Crystal record: Li2TiCrSe4 (P2/m)

Li2TiCrSe4 was built from Na2TiCrSe4 (P2/m) by replacing Na by Li.

Structure relaxed by r2SCAN in the program VASP. Also run on that structure: LDA (VASP). Relaxed separately: PBEsol (GPAW) and the machine-learned potential MACE-MPA-0.

Computing times, on virtual CPUs of a shared Intel Xeon server
Method | k-points | One run
r2SCAN (VASP) | 6×10×5 | not given
r2SCAN (GPAW) | 6×10×5 | 8.8 min on 8 CPUs
PBEsol (GPAW) | 6×10×5 | 2.1 min on 6 CPUs
LDA (VASP) | 6×10×5 | not given
LAK (VASP) | 6×10×5 | not given
MN15-L (VASP) | 6×10×5 | not given
HSE06 (VASP) | 3×5×3 | not given
MACE-MPA-0 | n/a | under 1 s on 1 CPU
PBEsol+DMFT (w2dynamics) | 10×6×6 | not given
One run is the wall time to compute the 8-atom cell from scratch, at fixed geometry with those k-points, plus any analysis of its bands, orbitals and charges, which differs between methods. DMFT's k-points and times are for primitive cells, which can have fewer atoms, and one run covers its bands and all the iterations of its loop.

r2SCAN tends to overstate a metal's moments. The density of states is a broadened average over interpolated bands, and can be 20% or more from the value at the Fermi level itself. The spins were started parallel, and another order may lie lower.

data_Li2TiCrSe4
_symmetry_space_group_name_H-M 'P2/m'
_symmetry_Int_Tables_number 10
_cell_length_a 6.467
_cell_length_b 3.711
_cell_length_c 6.632
_cell_angle_alpha 90
_cell_angle_beta 108.73
_cell_angle_gamma 90
loop_
_atom_site_label
_atom_site_fract_x
_atom_site_fract_y
_atom_site_fract_z
Li1 0 0 0
Li2 0.5 0.5 0
Ti1 0.5 0 0.5
Cr1 0 0.5 0.5
Se1 0.2412 0 0.729
Se2 0.2516 0.5 0.2676

At 0 K, MACE-MPA-0 finds no imaginary vibration in a supercell of 64 atoms.

Property | Method and value
Formation energy (eV/atom) | r2SCAN gives −1.246, MACE-MPA-0 gives −1.008
Spin moment per atom (μB) | r2SCAN gives 0.50, PBEsol gives 0.47, LDA gives 0.46
Volume per atom (Å³) | r2SCAN gives 18.84, PBEsol gives 18.12, MACE-MPA-0 gives 19.02
Bulk modulus (GPa) | MACE-MPA-0 gives 48
Density of states within 0.4 eV of E_F (states/eV per atom) | r2SCAN gives 0.32, PBEsol gives 0.47, LDA gives 0.53

It has no band gap in r2SCAN, and the states at the Fermi level are mainly Ti d. r2SCAN-L in the program VASP has no result, as it failed a test of convergence. Dynamical mean-field theory (PBEsol+DMFT in w2dynamics; U = 4.5 eV and J = 0.7 eV on Cr d; U = 3.7 eV and J = 0.57 eV on Ti d; a static U of 3 eV on Se p) describes the paramagnet at 600 K. Such results depend on U and J, and some true Mott insulators stay metals. The paramagnet is a bad metal, in which d electrons of Cr scatter too strongly to form quasiparticles, so it has no mass enhancement. It has unscreened d moments of up to 3.5 μB.